Fe3Co6Ni4Pd2 (Cm)

Fe3Co6Ni4Pd2 was built from FeCo2Ni2 (R3m; itself made from Ni by substitution) by replacing 33.3% of the Ni by Pd in an ordered pattern.

The geometry is from PBEsol (420 eV cutoff) under symmetry constraints. Single-point runs followed with r2SCAN. Values from the machine-learned potential MACE-MPA-0 follow a separate relaxation.

Computing times, on virtual CPUs of a shared AMD EPYC server
Method | k-points | One run
PBEsol | 13×13×5 | 11 min on 6 CPUs
r2SCAN | 13×13×5 | 6.8 min on 8 CPUs
MACE-MPA-0 | n/a | under 1 s on 1 CPU
One run is the wall time to compute the 15-atom cell from scratch, at fixed geometry with those k-points, plus any analysis of its bands, orbitals and charges, which differs between methods.

The spins were started parallel, and another order may lie lower. The k-mesh alone changes the proportions of a cell here by 1.6%, so axial ratios and single lattice constants are uncertain by about that much.

Property | Method and value
Formation energy (eV/atom) | PBEsol gives 0.062, MACE-MPA-0 gives 0.052
Spin moment per atom (μB) | PBEsol gives 1.39, r2SCAN gives 1.54
Volume per atom (Å³) | PBEsol gives 11.20, MACE-MPA-0 gives 11.89
Bulk modulus (GPa) | MACE-MPA-0 gives 177

It has no band gap in PBEsol, and the states at the Fermi level are mainly Co d, Ni d and Fe d.

At 0 K, MACE-MPA-0 finds no imaginary vibration in a supercell of 60 atoms. In PBEsol it is unstable against its elements.

Monoclinic, Cm (No. 8), with a = 4.337 Å, b = 7.518 Å, c = 10.409 Å, β = 97.9°
Fe 4b (0.432, 0.169, 0.8024), 2a (0.939, 0, 0.8027)
Co 4b (0.337, 0.330, 0.9993), 2a (0.325, 0, 0.9990), 2a (0.133, 0, 0.3990), 4b (0.133, 0.326, 0.3990)
Pd 2a (0.732, 0, 0.1995), 2a (0.534, 0, 0.5993)
Ni 4b (0.233, 0.167, 0.1996), 4b (0.034, 0.167, 0.5999)